Relaxed structures from a DFT study of interstitial Al in ZrO2 (P21/c)

They can include metastable forms and reference structures, such as a clean host or a free molecule. Learned potentials proposed many of the starting structures, and made any amorphous part.

A periodic cell (AlO48Zr24, charge +3), relaxed in r2SCAN:
73
Lattice="6.0144 -5.2253 -5.2696 6.0144 5.2253 -5.2696 3.4302 0 10.5104" pbc="T T T"
O 8.534 0.931 -7.048
Zr 10.201 -0.229 -6.748
Zr 7.362 2.447 -6.369
O 9.059 -1.759 -6.052
O 10.934 1.244 -5.343
O 11.412 -1.33 -5.156
O 6.286 -1.241 -5.209
O 6.283 4.008 -5.127
O 8.096 -3.583 -4.456
O 8.164 1.83 -4.443
Zr 9.952 2.771 -4.161
Zr 9.886 -2.337 -4.112
Zr 7.03 0.247 -3.822
Zr 12.11 0.194 -3.728
Zr 6.678 -5.02 -3.59
O 8.721 -0.833 -3.494
O 5.399 1.336 -2.775
O 5.265 -3.853 -2.685
O 5.992 -1.43 -2.658
O 10.519 1.334 -2.729
O 11.014 -1.339 -2.517
O 5.798 3.872 -2.494
O 7.634 -4.452 -1.79
Zr 4.572 -0.303 -1.801
O 7.636 0.795 -1.812
O 12.842 0.861 -1.826
O 2.531 0.798 -1.639
Zr 9.427 -0.218 -1.513
Zr 14.559 -0.214 -1.547
Zr 6.557 -2.865 -1.07
Zr 6.57 2.413 -1.119
O 8.3 -1.814 -0.868
O 8.273 3.424 -0.941
O 3.095 -1.47 -0.718
O 10.054 1.269 -0.118
O 5.51 -1.331 0.041
O 4.621 1.031 -0.043
O 10.583 -1.261 0.104
Al 2.911 0.227 0.089
O 7.268 -3.49 0.832
O 7.143 1.772 0.777
O 12.392 1.753 0.782
Zr 9.003 -2.394 1.088
Zr 8.98 2.812 1.083
Zr 6.09 0.18 1.546
Zr 11.216 0.234 1.506
O 2.709 -0.695 1.637
O 7.83 -0.838 1.768
O 12.961 -0.844 1.812
O 7.827 4.349 1.782
O 9.687 -3.871 2.523
O 4.482 1.365 2.545
O 9.637 1.374 2.5
O 4.948 -1.344 2.709
O 10.135 -1.318 2.708
O 10.143 3.892 2.734
O 6.808 0.864 3.441
Zr 3.427 -0.171 3.733
Zr 8.558 -0.179 3.703
Zr 10.732 -2.761 4.11
Zr 5.634 -2.835 4.151
Zr 5.637 2.399 4.17
O 7.375 -1.738 4.392
O 7.392 3.464 4.439
O 9.266 1.312 5.119
O 9.191 -3.94 5.162
O 4.071 1.252 5.164
O 4.528 -1.263 5.374
O 6.385 1.727 6.127
Zr 8.121 -2.419 6.261
Zr 8.084 2.831 6.337
Zr 5.189 0.19 6.801
O 6.966 -0.893 7.056

A periodic cell (AlO48Zr24, charge +1), relaxed in r2SCAN:
73
Lattice="6.0144 -5.2253 -5.2696 6.0144 5.2253 -5.2696 3.4302 0 10.5104" pbc="T T T"
O 8.476 0.827 -7.067
Zr 10.225 -0.174 -6.777
Zr 7.353 -2.835 -6.393
Zr 7.35 2.388 -6.357
O 9.06 -1.698 -6.047
O 10.953 1.291 -5.381
O 6.281 -1.267 -5.188
O 11.44 -1.197 -5.162
O 6.222 3.96 -5.134
O 8.182 -3.588 -4.45
O 8.094 1.798 -4.44
Zr 9.9 -2.162 -4.161
Zr 6.911 0.261 -3.757
Zr 6.691 -5.038 -3.667
Zr 12.12 0.288 -3.744
O 8.661 -0.791 -3.468
O 10.534 1.368 -2.76
O 5.263 -3.86 -2.73
O 5.344 1.343 -2.737
O 5.887 -1.368 -2.606
O 11.006 -1.35 -2.525
O 5.78 3.882 -2.497
O 7.63 -4.41 -1.82
O 2.534 0.837 -1.755
O 7.657 0.863 -1.804
O 12.858 0.904 -1.825
Zr 4.315 -0.284 -1.549
Zr 9.413 -0.183 -1.528
Zr 14.556 -0.224 -1.543
Zr 6.539 -2.819 -1.149
Zr 6.472 2.377 -1.098
O 3.147 -1.893 -0.947
O 8.327 -1.788 -0.885
O 8.193 3.46 -0.8
O 10.048 1.274 -0.118
O 4.811 1.38 -0.113
O 5.689 -1.34 0.014
O 10.588 -1.258 0.097
O 7.318 -3.512 0.777
O 7.188 1.73 0.811
O 12.387 1.745 0.793
Al 3.441 0.412 0.92
Zr 3.891 -2.335 0.985
Zr 9.025 -2.407 1.067
Zr 8.949 2.807 1.125
Zr 6.115 0.128 1.512
Zr 11.215 0.222 1.507
O 7.828 -0.916 1.81
O 12.957 -0.851 1.791
O 2.499 -0.835 1.83
O 7.794 4.342 1.83
O 4.309 1.27 2.365
O 9.658 -3.892 2.509
O 9.608 1.331 2.51
O 10.14 -1.363 2.719
O 4.907 -1.321 2.757
O 10.119 3.873 2.756
O 6.762 0.854 3.424
Zr 8.562 -0.227 3.721
Zr 3.342 -0.253 3.832
Zr 5.61 -2.826 4.151
Zr 5.649 2.394 4.159
O 7.339 -1.716 4.43
O 7.352 3.471 4.44
O 4.077 1.248 5.12
O 9.177 1.263 5.141
O 9.221 -3.939 5.155
O 4.506 -1.288 5.411
O 6.348 1.753 6.093
Zr 8.101 -2.365 6.32
Zr 8.079 2.807 6.365
Zr 5.204 0.189 6.811
O 6.939 -0.861 7.05

A periodic cell (AlO48Zr24, charge +2, atomic moments summing to 0.7 μB), relaxed in r2SCAN:
73
Lattice="6.0144 -5.2253 -5.2696 6.0144 5.2253 -5.2696 3.4302 0 10.5104" pbc="T T T"
O 8.521 0.91 -7.05
Zr 10.204 -0.229 -6.752
Zr 7.371 2.437 -6.349
O 9.065 -1.768 -6.062
O 10.925 1.248 -5.346
O 6.282 -1.253 -5.238
O 11.414 -1.32 -5.153
O 6.28 4.008 -5.122
O 8.115 -3.594 -4.481
O 8.162 1.821 -4.436
Zr 9.928 2.769 -4.161
Zr 9.879 -2.332 -4.114
Zr 6.974 0.235 -3.785
Zr 12.108 0.203 -3.729
Zr 6.692 -5 -3.596
O 8.738 -0.813 -3.503
O 5.236 -3.877 -2.692
O 6.11 -1.468 -2.71
O 10.527 1.338 -2.728
O 5.382 1.398 -2.733
O 11.02 -1.339 -2.513
O 5.816 3.901 -2.493
O 7.635 -4.423 -1.803
Zr 4.607 -0.332 -1.812
O 7.626 0.796 -1.794
O 12.848 0.866 -1.826
O 2.53 0.784 -1.65
Zr 9.417 -0.223 -1.521
Zr 14.565 -0.219 -1.548
Zr 6.51 -2.841 -1.086
Zr 6.545 2.411 -1.115
O 8.285 -1.793 -0.854
O 8.262 3.436 -0.936
O 3.07 -1.506 -0.715
O 10.052 1.267 -0.121
O 4.64 1.05 -0.032
O 5.508 -1.32 0.072
O 10.58 -1.262 0.101
Al 2.943 0.214 0.06
O 7.272 -3.505 0.824
O 12.393 1.749 0.782
O 7.148 1.772 0.783
Zr 8.989 -2.395 1.08
Zr 8.979 2.813 1.082
Zr 6.077 0.188 1.549
Zr 11.215 0.233 1.506
O 2.723 -0.683 1.63
O 12.955 -0.85 1.814
O 7.817 -0.846 1.776
O 7.823 4.342 1.79
O 9.683 -3.873 2.523
O 9.631 1.366 2.494
O 4.48 1.373 2.557
O 4.939 -1.34 2.726
O 10.133 -1.324 2.695
O 10.144 3.883 2.737
O 6.809 0.866 3.446
Zr 3.416 -0.166 3.737
Zr 8.559 -0.185 3.703
Zr 10.737 -2.765 4.101
Zr 5.633 -2.833 4.154
Zr 5.641 2.4 4.176
O 7.367 -1.739 4.391
O 7.389 3.472 4.441
O 9.247 1.304 5.123
O 9.194 -3.941 5.16
O 4.073 1.252 5.168
O 4.527 -1.263 5.379
O 6.392 1.73 6.124
Zr 8.132 -2.418 6.268
Zr 8.101 2.832 6.35
Zr 5.205 0.187 6.81
O 6.982 -0.884 7.031

A periodic cell (AlO48Zr24, charge +2, atomic moments summing to 0.7 μB), relaxed in r2SCAN:
73
Lattice="6.0144 -5.2253 -5.2696 6.0144 5.2253 -5.2696 3.4302 0 10.5104" pbc="T T T"
O 8.499 0.85 -7.027
Zr 10.211 -0.255 -6.812
Zr 7.328 -2.885 -6.371
Zr 7.318 2.39 -6.355
O 9.076 -1.82 -6.085
O 10.949 1.253 -5.424
O 6.231 -1.331 -5.168
O 6.257 3.917 -5.151
O 11.33 -1.257 -5.128
O 8.053 -3.554 -4.414
O 8.088 1.784 -4.272
Zr 9.765 -2.436 -4.127
Zr 6.844 0.09 -3.755
Zr 12.073 0.183 -3.745
O 8.603 -0.901 -3.452
O 5.351 -3.927 -2.762
O 5.276 1.274 -2.735
O 10.333 1.436 -2.748
O 5.829 -1.393 -2.564
Al 8.162 2.472 -2.59
O 10.958 -1.354 -2.525
O 5.785 3.864 -2.526
O 7.693 -4.461 -1.823
O 2.479 0.815 -1.811
O 12.741 0.813 -1.842
O 7.697 0.877 -1.828
Zr 4.242 -0.229 -1.582
Zr 14.527 -0.246 -1.561
Zr 9.42 -0.282 -1.51
Zr 6.565 -2.888 -1.174
Zr 6.227 2.379 -0.967
O 8.272 3.308 -0.968
O 8.267 -1.819 -0.859
O 3.088 -1.777 -0.81
O 10.035 1.222 -0.112
O 5.53 -1.254 0.01
O 4.747 1.165 -0.022
O 10.549 -1.304 0.117
O 7.192 -3.472 0.814
O 12.356 1.705 0.797
O 7.177 1.761 0.837
Zr 4.094 -2.381 0.891
Zr 8.962 -2.429 1.114
Zr 8.959 2.761 1.093
Zr 0.848 0.167 1.526
Zr 11.18 0.181 1.527
Zr 6.076 0.209 1.563
O 7.784 4.352 1.726
O 7.813 -0.865 1.786
O 12.918 -0.895 1.797
O 2.6 -1.152 1.907
O 9.598 -3.919 2.513
O 9.614 1.324 2.516
O 4.453 1.319 2.571
O 10.111 -1.385 2.74
O 5.013 -1.335 2.686
O 10.087 3.834 2.732
O 6.804 0.842 3.465
Zr 8.536 -0.253 3.724
Zr 3.457 -0.199 3.753
Zr 5.61 -2.848 4.16
Zr 5.627 2.377 4.177
O 7.346 -1.794 4.411
O 7.364 3.444 4.426
O 9.165 -4.017 5.13
O 4.042 1.238 5.178
O 9.237 1.223 5.153
O 4.496 -1.303 5.351
O 6.366 1.712 6.082
Zr 8.074 -2.455 6.335
Zr 8.09 2.794 6.361
Zr 5.178 0.185 6.793
O 6.899 -0.926 7.047

A periodic cell (AlO96Zr48, charge +3), relaxed in r2SCAN:
145
Lattice="-4.2916 10.4506 -5.2504 -4.2916 -10.4506 -5.2504 -6.8758 0 10.5295" pbc="T T T"
Zr -7.955 0.231 -8.832
O -8.813 -1.328 -7.74
O -6.928 -4.341 -7.067
O -6.997 0.865 -7.038
Zr -10.426 -0.21 -6.714
Zr -8.099 -2.822 -6.346
Zr -8.124 2.451 -6.316
O -6.362 -1.735 -6.142
O -6.37 3.499 -6.065
O -4.538 -3.951 -5.363
O -4.549 1.281 -5.36
O -4.5 6.539 -5.362
O -4.582 -9.15 -5.316
O -9.684 1.273 -5.333
O -9.209 -1.261 -5.167
O -7.367 -3.46 -4.43
O -7.349 1.794 -4.413
O -7.37 6.98 -4.415
Zr -5.682 -7.585 -4.152
Zr -10.75 -2.476 -4.208
Zr -5.611 -2.398 -4.165
Zr -5.6 2.861 -4.139
Zr -5.665 8.057 -4.144
Zr -8.449 0.222 -3.797
Zr -8.548 -5.019 -3.722
Zr -3.412 -4.989 -3.715
Zr -3.397 0.223 -3.72
Zr -8.547 5.445 -3.709
Zr -3.376 5.471 -3.729
O -6.745 -0.828 -3.495
O -6.816 -6.072 -3.439
O -11.935 -0.927 -3.421
O -6.802 4.375 -3.443
O -5.076 -9.049 -2.672
O -10.12 -3.911 -2.725
O -4.976 -3.872 -2.733
O -10.095 1.32 -2.726
O -4.97 1.362 -2.724
O -4.963 6.588 -2.736
O -9.49 -1.445 -2.615
O -4.486 -6.554 -2.51
O -4.469 -1.342 -2.512
O -9.648 3.865 -2.496
O -4.47 3.905 -2.51
O -7.792 -4.412 -1.793
O -2.642 -4.34 -1.802
Zr -10.914 -0.318 -1.765
O -7.834 0.807 -1.791
O -2.646 0.883 -1.796
O -7.799 6.082 -1.791
O -12.962 0.797 -1.606
Zr -6.051 -5.447 -1.505
Zr -6.046 -0.222 -1.517
Zr -6.052 5.02 -1.538
Zr -8.904 -2.886 -1.08
Zr -3.831 -2.821 -1.098
Zr -8.921 2.421 -1.107
Zr -3.846 2.401 -1.093
Zr -9.003 7.598 -1.09
O -7.248 -6.987 -0.791
O -7.193 -1.784 -0.832
O -2.077 -1.744 -0.813
O -7.24 3.446 -0.847
O -2.11 3.503 -0.819
O -7.258 8.677 -0.82
O -12.4 -1.461 -0.681
O -5.391 -3.961 -0.099
O -10.557 -3.95 -0.086
O -5.435 1.266 -0.099
O -10.557 6.465 -0.077
O -5.386 6.487 -0.118
O -10.873 1.024 -0.013
O -10.07 -6.49 0.133
O -4.92 -6.491 0.129
O -9.972 -1.334 0.064
O -4.903 -1.263 0.128
Al -12.571 0.236 0.117
O -10.086 3.903 0.14
O -4.96 3.953 0.125
O -8.195 -3.518 0.832
O -13.34 -3.413 0.844
O -13.399 1.647 0.834
O -8.345 1.753 0.803
O -3.113 1.768 0.838
O -8.214 6.942 0.813
O -8.227 -8.738 0.898
Zr -6.503 -7.621 1.109
Zr -11.559 -2.456 1.125
Zr -6.47 -2.404 1.119
Zr -6.512 2.818 1.125
Zr -11.63 2.915 1.181
Zr -4.274 0.222 1.538
Zr -9.392 -5.021 1.554
Zr -9.396 0.174 1.572
Zr -9.405 5.462 1.557
O -12.784 -0.682 1.667
O -7.687 -6.12 1.847
O -7.675 -0.882 1.821
O -2.508 -0.825 1.814
O -7.696 4.34 1.827
O -12.852 4.344 1.857
O -10.963 -3.882 2.546
O -5.838 -3.896 2.535
O -5.87 1.344 2.529
O -10.991 1.388 2.558
O -10.976 6.591 2.556
O -10.552 -1.341 2.733
O -5.359 3.863 2.748
O -10.517 -6.554 2.757
O -5.355 -1.352 2.76
O -10.497 3.924 2.775
O -10.491 9.122 2.788
O -8.657 -4.362 3.475
O -3.564 0.849 3.494
O -8.672 0.852 3.467
O -8.609 6.192 3.458
Zr -6.916 5.007 3.737
Zr -6.938 -5.459 3.751
Zr -12.094 -5.426 3.753
Zr -12.081 -0.159 3.764
Zr -6.918 -0.221 3.758
Zr -12.078 5.04 3.776
Zr -9.91 -7.98 4.164
Zr -9.832 -2.828 4.187
Zr -9.834 2.406 4.179
Zr -4.708 2.399 4.184
Zr -9.839 7.652 4.185
O -8.104 3.489 4.446
O -8.137 -6.978 4.494
O -8.099 -1.749 4.456
O -6.265 1.26 5.182
O -10.934 -6.491 5.39
O -5.772 -1.271 5.41
O -10.926 -1.25 5.374
O -10.922 3.991 5.393
O -10.923 9.237 5.42
O -9.093 -3.475 6.103
O -9.095 1.758 6.097
Zr -7.365 -2.39 6.39
Zr -7.365 2.839 6.367
Zr -5.133 0.195 6.819
O -8.522 -0.848 7.091
O -8.525 4.388 7.067
O -6.657 1.361 7.811
Zr -7.806 -0.201 9.02

A periodic cell (AlO96Zr48, charge +1), relaxed in r2SCAN:
145
Lattice="-4.2916 10.4506 -5.2504 -4.2916 -10.4506 -5.2504 -6.8758 0 10.5295" pbc="T T T"
Zr -7.922 0.211 -8.898
O -8.822 -1.328 -7.746
O -6.932 -4.348 -7.055
O -7.001 0.877 -7.033
Zr -10.406 -0.206 -6.728
Zr -8.135 -2.842 -6.343
Zr -8.127 2.426 -6.316
O -6.405 -1.752 -6.063
O -6.38 3.503 -6.062
O -4.551 -3.943 -5.369
O -4.532 1.284 -5.396
O -4.544 6.506 -5.352
O -4.525 -9.154 -5.334
O -9.698 1.272 -5.334
O -9.207 -1.261 -5.153
O -7.385 -3.473 -4.419
O -7.356 1.77 -4.413
O -7.376 6.981 -4.413
Zr -5.655 -7.579 -4.161
Zr -10.759 -2.394 -4.145
Zr -5.645 -2.398 -4.128
Zr -5.617 2.854 -4.143
Zr -5.662 8.05 -4.145
Zr -8.556 -5.021 -3.723
Zr -3.426 -4.973 -3.727
Zr -8.535 0.222 -3.732
Zr -3.387 0.225 -3.719
Zr -8.544 5.438 -3.713
Zr -3.37 5.479 -3.729
O -6.809 -6.082 -3.452
O -11.948 -0.862 -3.454
O -6.783 -0.834 -3.471
O -6.805 4.371 -3.442
O -5.056 -9.062 -2.699
O -10.127 -3.899 -2.736
O -4.98 -3.872 -2.732
O -10.106 1.341 -2.719
O -4.954 1.357 -2.745
O -4.968 6.585 -2.731
O -9.58 -1.378 -2.577
O -4.481 -6.556 -2.51
O -4.474 -1.337 -2.507
O -9.645 3.883 -2.498
O -4.481 3.896 -2.51
O -7.781 -4.41 -1.815
O -2.648 -4.336 -1.795
O -7.798 0.849 -1.791
O -2.633 0.884 -1.803
O -7.803 6.093 -1.786
O -12.933 0.851 -1.735
Zr -6.06 -5.455 -1.508
Zr -11.145 -0.274 -1.542
Zr -6.05 -0.214 -1.523
Zr -6.065 5.008 -1.52
Zr -8.928 -2.852 -1.138
Zr -3.832 -2.817 -1.096
Zr -8.973 2.392 -1.105
Zr -3.826 2.407 -1.102
Zr -8.985 7.629 -1.091
O -12.31 -1.892 -0.936
O -7.146 -1.806 -0.868
O -7.242 -6.985 -0.804
O -2.092 -1.739 -0.817
O -7.25 3.473 -0.823
O -2.086 3.502 -0.831
O -7.249 8.699 -0.812
O -10.524 -3.958 -0.109
O -5.378 -3.973 -0.105
O -5.406 1.272 -0.11
O -10.655 1.385 -0.102
O -5.406 6.491 -0.111
O -9.78 -1.341 0.019
O -10.074 -6.488 0.131
O -4.922 -6.497 0.135
O -4.893 -1.258 0.131
O -10.043 4.039 0.117
O -4.931 3.953 0.117
O -8.17 -3.523 0.796
O -13.298 1.646 0.831
O -8.269 1.741 0.814
O -3.083 1.76 0.822
O -8.222 6.993 0.843
O -8.243 -8.698 0.858
O -13.378 -3.422 0.852
Al -12.028 0.424 0.935
Zr -11.574 -2.336 1.002
Zr -6.502 -7.622 1.127
Zr -6.466 -2.414 1.089
Zr -6.508 2.825 1.106
Zr -11.592 3.075 1.112
Zr -9.403 -4.977 1.531
Zr -9.353 0.137 1.511
Zr -4.264 0.23 1.531
Zr -9.367 5.498 1.553
O -7.685 -6.101 1.838
O -7.652 -0.91 1.832
O -2.514 -0.834 1.809
O -7.672 4.356 1.819
O -12.97 -0.807 1.859
O -12.855 4.404 1.86
O -11.163 1.274 2.372
O -10.961 -3.853 2.52
O -5.823 -3.879 2.52
O -5.862 1.344 2.522
O -10.982 6.576 2.54
O -5.351 3.87 2.747
O -10.489 -6.566 2.759
O -10.564 -1.313 2.762
O -5.346 -1.339 2.762
O -10.498 3.875 2.764
O -10.5 9.113 2.774
O -8.638 -4.302 3.44
O -8.716 0.862 3.431
O -3.547 0.861 3.475
O -8.679 6.046 3.488
Zr -12.063 -5.42 3.735
Zr -6.92 -5.395 3.713
Zr -6.91 5.011 3.745
Zr -12.131 -0.227 3.848
Zr -6.92 -0.215 3.753
Zr -12.083 5.04 3.785
Zr -9.841 -8.043 4.15
Zr -9.855 -2.814 4.157
Zr -9.808 2.409 4.185
Zr -4.702 2.404 4.174
Zr -9.831 7.619 4.176
O -8.142 -6.882 4.494
O -8.131 -1.706 4.463
O -8.097 3.467 4.451
O -6.271 -3.917 5.153
O -6.276 1.271 5.164
O -10.915 -6.487 5.392
O -10.953 -1.259 5.407
O -5.786 -1.254 5.387
O -10.919 3.976 5.39
O -10.953 9.203 5.401
O -9.099 -3.469 6.088
O -9.09 1.757 6.093
Zr -7.361 -2.387 6.373
Zr -7.343 2.84 6.381
Zr -5.105 0.211 6.811
O -8.533 -0.856 7.093
O -8.518 4.38 7.065
O -6.679 1.356 7.805
Zr -7.788 -0.216 9.007

A periodic cell (AlO96Zr48, charge +2, atomic moments summing to 0.7 μB), relaxed in r2SCAN:
145
Lattice="-4.2916 10.4506 -5.2504 -4.2916 -10.4506 -5.2504 -6.8758 0 10.5295" pbc="T T T"
Zr -7.946 0.23 -8.846
O -8.809 -1.333 -7.756
O -6.936 -4.355 -7.061
O -6.995 0.867 -7.051
Zr -10.428 -0.22 -6.723
Zr -8.107 -2.829 -6.348
Zr -8.13 2.443 -6.312
O -6.365 -1.743 -6.154
O -6.377 3.498 -6.07
O -4.544 -3.959 -5.36
O -4.551 1.276 -5.357
O -4.511 6.529 -5.358
O -4.583 -9.154 -5.318
O -9.699 1.266 -5.343
O -9.214 -1.268 -5.201
O -7.37 -3.465 -4.436
O -7.351 1.791 -4.425
O -7.377 6.978 -4.415
Zr -5.687 -7.59 -4.151
Zr -10.742 -2.474 -4.197
Zr -5.628 -2.39 -4.16
Zr -5.62 2.852 -4.141
Zr -5.669 8.051 -4.147
Zr -8.498 0.215 -3.78
Zr -8.562 -5.018 -3.717
Zr -3.422 -4.994 -3.713
Zr -3.407 0.219 -3.714
Zr -8.558 5.443 -3.708
Zr -3.388 5.459 -3.724
O -11.927 -0.913 -3.452
O -6.723 -0.801 -3.51
O -6.829 -6.076 -3.44
O -6.806 4.379 -3.445
O -5.075 -9.056 -2.681
O -10.148 -3.941 -2.732
O -4.986 -3.872 -2.732
O -9.359 -1.463 -2.682
O -10.09 1.364 -2.718
O -4.969 1.365 -2.72
O -4.97 6.585 -2.732
O -4.5 -6.555 -2.509
O -4.466 -1.346 -2.506
O -9.643 3.888 -2.489
O -4.478 3.902 -2.505
O -7.814 -4.405 -1.798
O -2.648 -4.345 -1.802
Zr -10.888 -0.364 -1.78
O -7.846 0.801 -1.778
O -2.647 0.881 -1.792
O -7.805 6.081 -1.79
O -12.966 0.782 -1.614
Zr -6.076 -5.442 -1.504
Zr -6.064 -0.231 -1.522
Zr -6.063 5.012 -1.533
Zr -8.962 -2.86 -1.1
Zr -3.84 -2.824 -1.096
Zr -8.946 2.411 -1.109
Zr -3.854 2.395 -1.091
Zr -9.005 7.599 -1.087
O -7.257 -6.986 -0.794
O -7.21 -1.775 -0.827
O -2.083 -1.75 -0.817
O -7.249 3.44 -0.849
O -2.118 3.499 -0.814
O -7.265 8.672 -0.824
O -12.434 -1.503 -0.671
O -10.584 -3.954 -0.081
O -5.401 -3.963 -0.099
O -5.441 1.26 -0.098
O -10.563 6.466 -0.076
O -5.39 6.479 -0.116
O -10.856 1.041 -0.012
O -10.075 -6.491 0.134
O -4.925 -6.492 0.128
O -9.979 -1.326 0.098
O -4.912 -1.268 0.128
Al -12.545 0.219 0.091
O -10.091 3.905 0.142
O -4.967 3.946 0.127
O -8.21 -3.521 0.829
O -13.388 1.631 0.817
O -8.348 1.753 0.81
O -3.12 1.762 0.84
O -8.219 6.941 0.82
O -8.229 -8.731 0.895
O -13.359 -3.42 0.866
Zr -6.496 -7.624 1.116
Zr -11.573 -2.461 1.131
Zr -6.493 -2.407 1.11
Zr -6.522 2.81 1.122
Zr -11.633 2.906 1.176
Zr -9.392 -5.018 1.55
Zr -4.284 0.215 1.537
Zr -9.405 0.177 1.574
Zr -9.408 5.461 1.558
O -12.776 -0.678 1.661
O -7.688 -6.119 1.849
O -7.682 -0.88 1.826
O -2.517 -0.833 1.81
O -7.705 4.331 1.829
O -12.863 4.334 1.855
O -5.846 -3.891 2.535
O -5.878 1.337 2.529
O -10.971 -3.89 2.551
O -10.997 1.386 2.566
O -10.984 6.583 2.552
O -10.559 -1.345 2.745
O -5.365 3.853 2.748
O -10.52 -6.559 2.758
O -5.363 -1.352 2.761
O -10.505 3.916 2.774
O -10.495 9.112 2.785
O -8.663 -4.362 3.476
O -8.678 0.847 3.477
O -3.57 0.845 3.491
O -8.627 6.169 3.467
Zr -6.922 5 3.739
Zr -6.941 -5.456 3.752
Zr -12.097 -5.433 3.754
Zr -12.086 -0.164 3.766
Zr -6.924 -0.224 3.761
Zr -12.082 5.035 3.774
Zr -9.909 -7.994 4.159
Zr -9.841 -2.832 4.191
Zr -9.839 2.402 4.184
Zr -4.71 2.395 4.185
Zr -9.837 7.649 4.193
O -8.108 3.478 4.448
O -8.142 -6.977 4.491
O -8.106 -1.753 4.459
O -6.267 1.256 5.183
O -10.938 -6.5 5.392
O -10.932 -1.256 5.38
O -5.777 -1.275 5.41
O -10.929 3.982 5.393
O -10.936 9.231 5.415
O -9.098 -3.482 6.106
O -9.099 1.752 6.103
Zr -7.368 -2.394 6.391
Zr -7.365 2.832 6.369
Zr -5.118 0.187 6.823
O -8.529 -0.853 7.091
O -8.532 4.377 7.07
O -6.662 1.356 7.812
Zr -7.807 -0.208 9.016

A periodic cell (AlO48Zr24, charge +3), relaxed in HSE06:
73
Lattice="6.0144 -5.2253 -5.2696 6.0144 5.2253 -5.2696 3.4302 0 10.5104" pbc="T T T"
O 8.541 0.944 -7.065
Zr 10.195 -0.229 -6.751
Zr 7.304 -2.761 -6.395
Zr 7.358 2.442 -6.368
O 9.049 -1.744 -6.036
O 10.946 1.241 -5.347
O 6.275 -1.244 -5.204
O 11.4 -1.337 -5.147
O 6.268 4.005 -5.123
O 8.101 -3.592 -4.465
O 8.176 1.813 -4.465
Zr 9.953 2.771 -4.171
Zr 9.883 -2.338 -4.113
Zr 7.032 0.248 -3.818
Zr 12.115 0.194 -3.724
Zr 6.683 -5.024 -3.591
O 8.71 -0.849 -3.478
O 5.407 1.333 -2.774
O 5.281 -3.86 -2.692
O 10.535 1.338 -2.738
O 5.974 -1.421 -2.647
O 11 -1.337 -2.51
O 5.791 3.879 -2.491
O 7.647 -4.429 -1.81
Zr 4.565 -0.297 -1.801
O 7.657 0.821 -1.835
O 12.854 0.872 -1.843
O 2.533 0.805 -1.641
Zr 9.425 -0.216 -1.515
Zr 14.558 -0.214 -1.547
Zr 6.56 -2.863 -1.063
Zr 6.582 2.42 -1.122
O 8.263 3.447 -0.926
O 8.288 -1.793 -0.847
O 3.092 -1.463 -0.712
O 10.066 1.271 -0.125
O 5.504 -1.34 0.045
O 4.622 1.023 -0.041
O 10.57 -1.262 0.11
Al 2.915 0.226 0.089
O 7.283 -3.507 0.815
O 12.4 1.738 0.764
O 7.152 1.753 0.753
Zr 9.001 -2.392 1.087
Zr 8.979 2.814 1.08
Zr 6.089 0.178 1.549
Zr 11.218 0.233 1.507
O 2.709 -0.699 1.639
O 7.814 -0.857 1.788
O 12.948 -0.859 1.83
O 7.816 4.329 1.802
O 9.702 -3.869 2.517
O 4.494 1.367 2.543
O 9.645 1.37 2.488
O 4.934 -1.345 2.712
O 10.123 -1.32 2.716
O 10.133 3.892 2.742
O 6.819 0.878 3.423
Zr 3.427 -0.163 3.728
Zr 8.555 -0.182 3.701
Zr 5.638 -2.838 4.153
Zr 5.64 2.398 4.172
O 7.363 -1.726 4.41
O 7.38 3.479 4.458
O 9.277 1.311 5.112
O 9.196 -3.933 5.159
O 4.084 1.254 5.157
O 4.515 -1.262 5.381
O 6.394 1.714 6.114
Zr 8.117 -2.419 6.258
Zr 8.08 2.832 6.336
Zr 5.19 0.189 6.805
O 6.961 -0.904 7.071

A periodic cell (AlO48Zr24, charge +2, net moment 1 μB), relaxed in HSE06:
73
Lattice="6.0144 -5.2253 -5.2696 6.0144 5.2253 -5.2696 3.4302 0 10.5104" pbc="T T T"
O 8.527 0.922 -7.065
Zr 10.2 -0.227 -6.756
Zr 7.365 2.434 -6.347
O 9.055 -1.755 -6.045
O 10.933 1.246 -5.351
O 6.269 -1.256 -5.235
O 11.403 -1.323 -5.146
O 6.267 4.003 -5.116
O 8.123 -3.605 -4.49
O 8.17 1.807 -4.452
Zr 9.929 2.768 -4.167
Zr 9.878 -2.329 -4.112
Zr 6.972 0.23 -3.782
Zr 12.112 0.206 -3.725
Zr 6.697 -5.011 -3.599
O 8.732 -0.822 -3.488
O 5.254 -3.884 -2.703
O 6.109 -1.467 -2.71
O 10.538 1.341 -2.735
O 5.408 1.403 -2.745
O 11.01 -1.337 -2.507
O 5.806 3.907 -2.486
O 7.641 -4.406 -1.821
Zr 4.603 -0.323 -1.812
O 7.639 0.809 -1.807
O 12.859 0.873 -1.84
O 2.531 0.792 -1.655
Zr 9.419 -0.222 -1.519
Zr 14.564 -0.22 -1.545
Zr 6.506 -2.833 -1.082
Zr 6.553 2.417 -1.12
O 8.254 3.452 -0.922
O 8.277 -1.782 -0.841
O 3.06 -1.506 -0.705
O 10.061 1.271 -0.126
O 4.649 1.055 -0.031
O 5.501 -1.322 0.08
O 10.569 -1.265 0.106
Al 2.95 0.211 0.056
O 7.28 -3.514 0.809
O 12.399 1.737 0.769
O 7.154 1.761 0.765
Zr 8.987 -2.395 1.077
Zr 8.978 2.814 1.083
Zr 11.214 0.23 1.505
O 2.723 -0.687 1.636
Zr 6.076 0.186 1.554
O 7.806 -0.857 1.791
O 12.943 -0.862 1.829
O 7.815 4.332 1.805
O 9.696 -3.873 2.518
O 9.639 1.363 2.485
O 4.49 1.375 2.552
O 4.925 -1.342 2.732
O 10.122 -1.327 2.702
O 10.134 3.884 2.745
O 6.817 0.875 3.433
Zr 3.415 -0.16 3.734
Zr 8.557 -0.189 3.699
Zr 10.737 -2.768 4.105
Zr 5.635 -2.837 4.156
Zr 5.642 2.399 4.178
O 7.357 -1.732 4.405
O 7.38 3.48 4.456
O 9.257 1.301 5.117
O 9.204 -3.937 5.16
O 4.084 1.252 5.162
O 4.515 -1.264 5.387
O 6.398 1.722 6.114
Zr 8.127 -2.418 6.265
Zr 8.1 2.834 6.349
Zr 5.207 0.187 6.814
O 6.975 -0.893 7.041
